Relaxed structures: BeAg2SnS4

In BeAg2SnS4, a fraction x of the S atoms was replaced by Te. Every composition used one cell of 8 atoms with 4 of these sites, and the atoms and the lattice relaxed.

BeAg2SnS4 (I-4), relaxed in HSE06 (VASP):
{"group": "I-4", "cell": {"a": 5.737, "c": 10.335}, "sites": [["Ag", "2a", 0, 0, 0], ["Ag", "2d", 0, 0.5, 0.75], ["Be", "2b", 0, 0, 0.5], ["S", "8g", 0.2053, 0.2282, 0.3863], ["Sn", "2c", 0, 0.5, 0.25]]}

BeAg2SnS4 (I-4), relaxed in PBEsol (VASP):
{"group": "I-4", "cell": {"a": 5.627, "c": 10.386}, "sites": [["Ag", "2a", 0, 0, 0], ["Ag", "2d", 0, 0.5, 0.75], ["Be", "2b", 0, 0, 0.5], ["S", "8g", 0.2147, 0.2254, 0.3876], ["Sn", "2c", 0, 0.5, 0.25]]}

BeAg2SnS4 (I-4), relaxed in BEEF-vdW (VASP):
{"group": "I-4", "cell": {"a": 5.829, "c": 10.408}, "sites": [["Ag", "2a", 0, 0, 0], ["Ag", "2d", 0, 0.5, 0.75], ["Be", "2b", 0, 0, 0.5], ["S", "8g", 0.2044, 0.2262, 0.3874], ["Sn", "2c", 0, 0.5, 0.25]]}

BeAg2SnTeS3 (P1), relaxed in PBEsol (VASP):
8
Lattice="-2.8464 2.8353 5.2986 3.0609 -2.8573 5.4289 2.8385 2.8499 -5.3111" pbc="T T T"
S 1.714 1.595 -1.173
Te 4.246 1.524 1.288
Sn 0.144 2.889 2.697
Ag 2.918 -0.221 2.952
S 1.339 1.328 4.174
Ag -2.729 2.745 5.183
Be -0.012 0.147 5.255
S -1.201 1.302 6.536

BeAg2SnTeS3 (P1), relaxed in r2SCAN (VASP):
8
Lattice="-2.8842 2.8696 5.2614 3.1507 -2.9071 5.4254 2.8781 2.9015 -5.282" pbc="T T T"
S 1.78 1.614 -1.161
Ag 0.101 5.649 -0.132
S 1.673 4.186 1.239
Te 4.369 1.582 1.303
Sn 0.151 2.933 2.68
Ag 3.023 -0.22 2.961
S 1.333 1.36 4.136
Be 0.008 0.142 5.228

BeAg2SnTeS3 (P1), relaxed in BEEF-vdW (VASP):
8
Lattice="-2.9378 2.9145 5.287 3.2185 -2.9697 5.4663 2.9365 2.9689 -5.3171" pbc="T T T"
S 1.836 1.659 -1.175
S 1.728 4.226 1.241
Te 4.452 1.63 1.285
Sn 0.153 2.972 2.688
Ag 3.09 -0.197 2.969
S 1.332 1.375 4.176
Be 0.001 0.134 5.233
Ag -2.802 2.798 5.239

BeAg2SnTe2S2 (C2), relaxed in PBEsol (VASP):
{"group": "C2", "cell": {"a": 8.414, "b": 11.124, "c": 5.761, "beta": 133.13}, "sites": [["Ag", "2a", 0, 0.9795, 0], ["Ag", "2b", 0, 0.7857, 0.5], ["Be", "2a", 0, 0.4797, 0], ["S", "4c", 0.2039, 0.3872, 0.9738], ["Sn", "2b", 0, 0.255, 0.5], ["Te", "4c", 0.2171, 0.6129, 0.4617]]}

BeAg2SnTe2S2 (C2), relaxed in r2SCAN (VASP):
{"group": "C2", "cell": {"a": 8.581, "b": 11.082, "c": 5.851, "beta": 132.94}, "sites": [["Ag", "2a", 0, 0.0191, 0], ["Ag", "2b", 0, 0.2144, 0.5], ["Be", "2a", 0, 0.5216, 0], ["S", "4c", 0.1966, 0.6139, 0.4279], ["Sn", "2b", 0, 0.7449, 0.5], ["Te", "4c", 0.2202, 0.3861, 0.981]]}

BeAg2SnTe2S2 (C2), relaxed in BEEF-vdW (VASP):
{"group": "C2", "cell": {"a": 8.763, "b": 11.136, "c": 5.978, "beta": 132.74}, "sites": [["Ag", "2a", 0, 0.0098, 0], ["Ag", "2b", 0, 0.2166, 0.5], ["Be", "2a", 0, 0.5261, 0], ["S", "4c", 0.1917, 0.6138, 0.421], ["Sn", "2b", 0, 0.7455, 0.5], ["Te", "4c", 0.2166, 0.3872, 0.9835]]}

BeAg2SnTe3S (P1), relaxed in PBEsol (VASP):
8
Lattice="-3.0786 3.1017 5.8366 3.0802 -2.9376 5.7472 3.0764 2.9354 -5.7462" pbc="T T T"
Te 1.721 1.619 -1.248
Te 4.459 1.599 1.326
Sn 0.077 2.951 2.978
Ag 2.934 0.129 3.07
S 1.365 1.441 4.495
Be 0.159 0.235 5.672
Ag 2.939 2.969 5.741
Te -1.342 1.537 7.109

BeAg2SnTe3S (P1), relaxed in r2SCAN (VASP):
8
Lattice="-3.1265 3.1494 5.8426 3.1378 -2.9754 5.7543 3.1283 2.9772 -5.7482" pbc="T T T"
Te 1.778 1.635 -1.26
Te 4.565 1.655 1.339
Sn 0.075 3.002 2.985
Ag 2.995 0.141 3.072
S 1.347 1.478 4.491
Be 0.164 0.238 5.673
Ag 3.006 3.009 5.758
Te -1.367 1.533 7.135

BeAg2SnTe3S (P1), relaxed in BEEF-vdW (VASP):
8
Lattice="-3.1892 3.2129 5.8986 3.2009 -3.0199 5.8012 3.1958 3.0267 -5.7951" pbc="T T T"
Te 1.849 1.674 -1.247
Te 4.637 1.716 1.345
Sn 0.077 3.06 3.01
Ag 3.061 0.123 3.097
S 1.363 1.501 4.536
Be 0.175 0.263 5.704
Ag 3.059 3.087 5.846
Te -1.385 1.551 7.177

BeAg2SnTe4 (I-4), relaxed in PBEsol (VASP):
{"group": "I-4", "cell": {"a": 6.249, "c": 12.017}, "sites": [["Ag", "2a", 0, 0, 0], ["Ag", "2d", 0, 0.5, 0.75], ["Be", "2b", 0, 0, 0.5], ["Sn", "2c", 0, 0.5, 0.25], ["Te", "8g", 0.2254, 0.7665, 0.6123]]}

BeAg2SnTe4 (I-4), relaxed in BEEF-vdW (VASP):
{"group": "I-4", "cell": {"a": 6.46, "c": 12.191}, "sites": [["Ag", "2a", 0, 0, 0], ["Ag", "2d", 0, 0.5, 0.75], ["Be", "2b", 0, 0, 0.5], ["Sn", "2c", 0, 0.5, 0.25], ["Te", "8g", 0.2253, 0.7741, 0.6121]]}
